Relaxed structures: MgCdGe2O4

In MgCdGe2O4, every Ge atom was replaced by Cu or Zn. Each began in the structure of MgCdGe2O4, and the atoms and the lattice relaxed within its symmetry.

MgCdGe2O4 (Pmm2), unstable to distortion according to a learned potential, relaxed in HSE06 (VASP):
{"group": "Pmm2", "cell": {"a": 3.232, "b": 7.994, "c": 4.62}, "sites": [["Cd", "1d", 0.5, 0.5, 0.6237], ["Ge", "2g", 0, 0.2911, 0.1672], ["Mg", "1c", 0.5, 0, 0.9901], ["O", "1a", 0, 0, 0.199], ["O", "1b", 0, 0.5, 0.9545], ["O", "2h", 0.5, 0.2428, 0.9492]]}

MgCdGe2O4 (Pmm2), unstable to distortion according to a learned potential, relaxed in PBEsol (VASP):
{"group": "Pmm2", "cell": {"a": 3.227, "b": 8.018, "c": 4.494}, "sites": [["Cd", "1d", 0.5, 0.5, 0.6226], ["Ge", "2g", 0, 0.2889, 0.1757], ["Mg", "1c", 0.5, 0, 0.9789], ["O", "1a", 0, 0, 0.2057], ["O", "1b", 0, 0.5, 0.9619], ["O", "2h", 0.5, 0.2429, 0.9398]]}

MgCdGe2O4 (Pmm2), unstable to distortion according to a learned potential, relaxed in r2SCAN (VASP):
{"group": "Pmm2", "cell": {"a": 3.232, "b": 8.021, "c": 4.534}, "sites": [["Cd", "1d", 0.5, 0.5, 0.624], ["Ge", "2g", 0, 0.2892, 0.1729], ["Mg", "1c", 0.5, 0, 0.9809], ["O", "1a", 0, 0, 0.199], ["O", "1b", 0, 0.5, 0.9619], ["O", "2h", 0.5, 0.2426, 0.9442]]}

MgCdZn2O4 (Pmm2), relaxed in HSE06 (VASP):
{"group": "Pmm2", "cell": {"a": 3.315, "b": 6.702, "c": 4.661}, "sites": [["Cd", "1d", 0.5, 0.5, 0.6331], ["Mg", "1c", 0.5, 0, 0.6237], ["O", "1a", 0, 0, 0.3895], ["O", "1b", 0, 0.5, 0.3251], ["O", "2h", 0.5, 0.2274, 0.8882], ["Zn", "2g", 0, 0.2376, 0.126]]}

MgCdZn2O4 (Pmm2), relaxed in PBEsol (VASP):
{"group": "Pmm2", "cell": {"a": 3.303, "b": 6.676, "c": 4.647}, "sites": [["Cd", "1d", 0.5, 0.5, 0.6344], ["Mg", "1c", 0.5, 0, 0.6219], ["O", "1a", 0, 0, 0.3871], ["O", "1b", 0, 0.5, 0.3237], ["O", "2h", 0.5, 0.2272, 0.8902], ["Zn", "2g", 0, 0.2378, 0.1262]]}

MgCdZn2O4 (Pmm2), relaxed in r2SCAN (VASP):
{"group": "Pmm2", "cell": {"a": 3.303, "b": 6.694, "c": 4.644}, "sites": [["Cd", "1d", 0.5, 0.5, 0.6347], ["Mg", "1c", 0.5, 0, 0.623], ["O", "1a", 0, 0, 0.3892], ["O", "1b", 0, 0.5, 0.3213], ["O", "2h", 0.5, 0.2261, 0.8896], ["Zn", "2g", 0, 0.2371, 0.1263]]}
